Relaxed structures: Ge3Sc2Se3Te3

Hydrostatic pressure was applied to Ge3Sc2Se3Te3. The atoms and the lattice relaxed at each pressure.

Ge3Sc2Se3Te3 (C2/m), at 0.5 GPa, relaxed in PBE:
{"group": "C2/m", "cell": {"a": 12.735, "b": 5.767, "c": 8.116, "beta": 106.45}, "sites": [["Ge", "2c", 0, 0, 0.5], ["Ge", "4i", 0.1743, 0.5, 0.3366], ["Sc", "4i", 0.1595, 0.5, 0.8146], ["Se", "2d", 0, 0.5, 0.5], ["Se", "4i", 0.1784, 0, 0.3419], ["Te", "2b", 0, 0.5, 0], ["Te", "4i", 0.1634, 0, 0.8462]]}

Ge3Sc2Se3Te3 (C2/m), at 1 GPa, relaxed in PBE:
{"group": "C2/m", "cell": {"a": 12.69, "b": 5.75, "c": 8.091, "beta": 106.48}, "sites": [["Ge", "2c", 0, 0, 0.5], ["Ge", "4i", 0.1743, 0.5, 0.3363], ["Sc", "4i", 0.1598, 0.5, 0.8147], ["Se", "2d", 0, 0.5, 0.5], ["Se", "4i", 0.1776, 0, 0.3413], ["Te", "2b", 0, 0.5, 0], ["Te", "4i", 0.1628, 0, 0.8467]]}

Ge3Sc2Se3Te3 (C2/m), at 1.5 GPa, relaxed in PBE:
{"group": "C2/m", "cell": {"a": 12.647, "b": 5.734, "c": 8.067, "beta": 106.51}, "sites": [["Ge", "2c", 0, 0, 0.5], ["Ge", "4i", 0.1744, 0.5, 0.3361], ["Sc", "4i", 0.1601, 0.5, 0.8147], ["Se", "2d", 0, 0.5, 0.5], ["Se", "4i", 0.1769, 0, 0.3406], ["Te", "2b", 0, 0.5, 0], ["Te", "4i", 0.1622, 0, 0.8472]]}
